Relaxed structures: NbW2MoS8

The amount of Sb in NbW2MoS8 was varied, by putting it in place of one S atom (site 4 of 4) in cells of 48 and 12 atoms. In each cell the atoms and the lattice relaxed.

NbW2MoS8 (P-6m2), relaxed in optB88-vdW (CP2K):
{"group": "P-6m2", "cell": {"a": 3.229, "c": 24.676}, "sites": [["Mo", "1a", 0, 0, 0], ["Nb", "1b", 0, 0, 0.5], ["S", "2g", 0, 0, 0.1865], ["S", "2g", 0, 0, 0.313], ["S", "2i", "2/3", "1/3", 0.0632], ["S", "2i", "2/3", "1/3", 0.4349], ["W", "2i", "2/3", "1/3", 0.2497]]}

Sb substituting for S (site 4 of 4) in NbW2MoS8 (P-6m2), 3.12% Sb, relaxed in r2SCAN+D3(BJ) (VASP):
{"group": "P3m1", "cell": {"a": 6.383, "c": 25.109}, "sites": [["Mo", "1c", "2/3", "1/3", 0.9981], ["Mo", "3d", 0.1667, 0.3333, 0.9981], ["Nb", "1c", "2/3", "1/3", 0.5068], ["Nb", "3d", 0.1632, 0.3265, 0.5097], ["S", "1a", 0, 0, 0.0596], ["S", "1a", 0, 0, 0.5734], ["S", "1a", 0, 0, 0.9365], ["S", "1c", "2/3", "1/3", 0.1815], ["S", "1c", "2/3", "1/3", 0.3057], ["S", "1c", "2/3", "1/3", 0.691], ["S", "1c", "2/3", "1/3", 0.8146], ["S", "3d", 0, 0.5, 0.0597], ["S", "3d", 0.0032, 0.5016, 0.5711], ["S", "3d", 0.1665, 0.3329, 0.1816], ["S", "3d", 0.1667, 0.3333, 0.8146], ["S", "3d", 0.1667, 0.3334, 0.6909], ["S", "3d", 0.1674, 0.3349, 0.3053], ["S", "3d", 0.5, 0, 0.9365], ["S", "3d", 0.5012, 0.0023, 0.4425], ["Sb", "1a", 0, 0, 0.4182], ["W", "1a", 0, 0, 0.2437], ["W", "1a", 0, 0, 0.7527], ["W", "3d", 0, 0.5, 0.7527], ["W", "3d", 0.5003, 0.0006, 0.2434]]}

Sb substituting for S (site 4 of 4) in NbW2MoS8 (P-6m2), 3.12% Sb, relaxed in PBE+D3(BJ) (VASP):
{"group": "P3m1", "cell": {"a": 6.339, "c": 24.586}, "sites": [["Mo", "1c", "2/3", "1/3", 0.9982], ["Mo", "3d", 0.1667, 0.3333, 0.9982], ["Nb", "1c", "2/3", "1/3", 0.5063], ["Nb", "3d", 0.1645, 0.3291, 0.5093], ["S", "1a", 0, 0, 0.0615], ["S", "1a", 0, 0, 0.5748], ["S", "1a", 0, 0, 0.9348], ["S", "1c", "2/3", "1/3", 0.1798], ["S", "1c", "2/3", "1/3", 0.3081], ["S", "1c", "2/3", "1/3", 0.689], ["S", "1c", "2/3", "1/3", 0.8166], ["S", "3d", 0, 0.5, 0.0616], ["S", "3d", 0.0022, 0.5011, 0.5728], ["S", "3d", 0.1665, 0.3329, 0.18], ["S", "3d", 0.1666, 0.3333, 0.8166], ["S", "3d", 0.1667, 0.3334, 0.689], ["S", "3d", 0.1676, 0.3351, 0.3076], ["S", "3d", 0.5, 0, 0.9348], ["S", "3d", 0.5014, 0.0027, 0.44], ["Sb", "1a", 0, 0, 0.4156], ["W", "1a", 0, 0, 0.244], ["W", "1a", 0, 0, 0.7527], ["W", "3d", 0, 0.5, 0.7527], ["W", "3d", 0.5004, 0.0008, 0.2437]]}

Sb substituting for S (site 4 of 4) in NbW2MoS8 (P-6m2), 3.12% Sb, relaxed in optB88-vdW (CP2K):
{"group": "P3m1", "cell": {"a": 6.432, "c": 25.32}, "sites": [["Mo", "1c", "2/3", "1/3", 0.9977], ["Mo", "3d", 0.1667, 0.3333, 0.9977], ["Nb", "1c", "2/3", "1/3", 0.5082], ["Nb", "3d", 0.1642, 0.3283, 0.5108], ["S", "1a", 0, 0, 0.0595], ["S", "1a", 0, 0, 0.5743], ["S", "1a", 0, 0, 0.9359], ["S", "1c", "2/3", "1/3", 0.1802], ["S", "1c", "2/3", "1/3", 0.3044], ["S", "1c", "2/3", "1/3", 0.6915], ["S", "1c", "2/3", "1/3", 0.8151], ["S", "3d", 0, 0.5, 0.0595], ["S", "3d", 0.0028, 0.5014, 0.5726], ["S", "3d", 0.1665, 0.333, 0.1803], ["S", "3d", 0.1667, 0.3333, 0.6914], ["S", "3d", "1/6", 0.3333, 0.8151], ["S", "3d", 0.1675, 0.3351, 0.3039], ["S", "3d", 0.5, 0, 0.9359], ["S", "3d", 0.5015, 0.003, 0.4441], ["Sb", "1a", 0, 0, 0.4181], ["W", "1a", 0, 0, 0.2423], ["W", "1a", 0, 0, 0.7532], ["W", "3d", 0, 0.5, 0.7532], ["W", "3d", 0.5003, 0.0007, 0.242]]}

Sb substituting for S (site 4 of 4) in NbW2MoS8 (P-6m2), 12.5% Sb, relaxed in r2SCAN+D3(BJ) (VASP):
12
Lattice="1.5906 2.7551 0 -3.1813 0 0 0 0 25.7573" pbc="T T T"
S 0 1.837 1.473
S 0 0 4.537
W 0 1.837 6.094
S 0 0 7.652
Sb 0 1.837 11.003
Nb 0 0 13.362
S 0 1.837 14.945
S 0 0 17.959
W 0 1.837 19.514
S 0 0 21.071
S 0 1.837 24.131
Mo 0 0 25.681

Sb substituting for S (site 4 of 4) in NbW2MoS8 (P-6m2), 12.5% Sb, relaxed in PBE+D3(BJ) (VASP):
12
Lattice="1.5815 2.7393 0 -3.1631 0 0 0 0 25.1567" pbc="T T T"
S 0 1.826 1.492
S 0 0 4.402
W 0 1.826 5.974
S 0 0 7.548
Sb 0 1.826 10.671
Nb 0 0 13.036
S 0 1.826 14.628
S 0 0 17.48
W 0 1.826 19.049
S 0 0 20.621
S 0 1.826 23.529
Mo 0 0 25.089

Sb substituting for S (site 4 of 4) in NbW2MoS8 (P-6m2), 12.5% Sb, relaxed in optB88-vdW (CP2K):
12
Lattice="1.6059 2.7814 0 -3.2117 0 0 0 0 25.9316" pbc="T T T"
S 0 1.854 1.476
S 0 0 4.542
W 0 1.854 6.11
S 0 0 7.679
Sb 0 1.854 11.091
Nb 0 0 13.498
S 0 1.854 15.089
S 0 0 18.083
W 0 1.854 19.649
S 0 0 21.217
S 0 1.854 24.277
Mo 0 0 25.843
